Relaxed structures: V7Co

In V7Co, every Co atom was replaced by Mn or Cu. Each began in the structure of V7Co, and the atoms and the lattice relaxed within its symmetry.

V7Co (I4/mmm), relaxed in PBEsol (our DFT code):
{"group": "I4/mmm", "cell": {"a": 4.124, "c": 11.698}, "sites": [["Co", "2b", 0, 0, 0.5], ["V", "2a", 0, 0, 0], ["V", "4e", 0, 0, 0.2467], ["V", "8g", 0, 0.5, 0.1241]]}

V7Co (I4/mmm), relaxed in vdW-DF2 (VASP):
{"group": "I4/mmm", "cell": {"a": 4.243, "c": 12.04}, "sites": [["Co", "2b", 0, 0, 0.5], ["V", "2a", 0, 0, 0], ["V", "4e", 0, 0, 0.2464], ["V", "8g", 0, 0.5, 0.1243]]}

V7Co (I4/mmm), relaxed in optB88-vdW (VASP):
{"group": "I4/mmm", "cell": {"a": 4.159, "c": 11.799}, "sites": [["Co", "2b", 0, 0, 0.5], ["V", "2a", 0, 0, 0], ["V", "4e", 0, 0, 0.2464], ["V", "8g", 0, 0.5, 0.1243]]}

V7Co (I4/mmm), relaxed in HSE06 (our DFT code):
{"group": "I4/mmm", "cell": {"a": 4.122, "c": 11.763}, "sites": [["Co", "2b", 0, 0, 0.5], ["V", "2a", 0, 0, 0], ["V", "4e", 0, 0, 0.2444], ["V", "8g", 0, 0.5, 0.1236]]}

V7Mn (I4/mmm), relaxed in PBEsol (our DFT code):
{"group": "I4/mmm", "cell": {"a": 4.135, "c": 11.696}, "sites": [["Mn", "2b", 0, 0, 0.5], ["V", "2a", 0, 0, 0], ["V", "4e", 0, 0, 0.2481], ["V", "8g", 0, 0.5, 0.122]]}

V7Mn (I4/mmm), relaxed in optB88-vdW (VASP):
{"group": "I4/mmm", "cell": {"a": 4.169, "c": 11.794}, "sites": [["Mn", "2b", 0, 0, 0.5], ["V", "2a", 0, 0, 0], ["V", "4e", 0, 0, 0.2477], ["V", "8g", 0, 0.5, 0.122]]}

V7Mn (I4/mmm), relaxed in HSE06 (our DFT code):
{"group": "I4/mmm", "cell": {"a": 4.135, "c": 11.789}, "sites": [["Mn", "2b", 0, 0, 0.5], ["V", "2a", 0, 0, 0], ["V", "4e", 0, 0, 0.2435], ["V", "8g", 0, 0.5, 0.1203]]}

V7Cu (I4/mmm), relaxed in vdW-DF2 (VASP):
{"group": "I4/mmm", "cell": {"a": 4.269, "c": 12.248}, "sites": [["Cu", "2b", 0, 0, 0.5], ["V", "2a", 0, 0, 0], ["V", "4e", 0, 0, 0.2447], ["V", "8g", 0, 0.5, 0.1279]]}

V7Cu (I4/mmm), relaxed in optB88-vdW (VASP):
{"group": "I4/mmm", "cell": {"a": 4.183, "c": 11.998}, "sites": [["Cu", "2b", 0, 0, 0.5], ["V", "2a", 0, 0, 0], ["V", "4e", 0, 0, 0.2446], ["V", "8g", 0, 0.5, 0.1277]]}

V7Cu (I4/mmm), relaxed in HSE06 (our DFT code):
{"group": "I4/mmm", "cell": {"a": 4.166, "c": 11.898}, "sites": [["Cu", "2b", 0, 0, 0.5], ["V", "2a", 0, 0, 0], ["V", "4e", 0, 0, 0.2426], ["V", "8g", 0, 0.5, 0.1284]]}
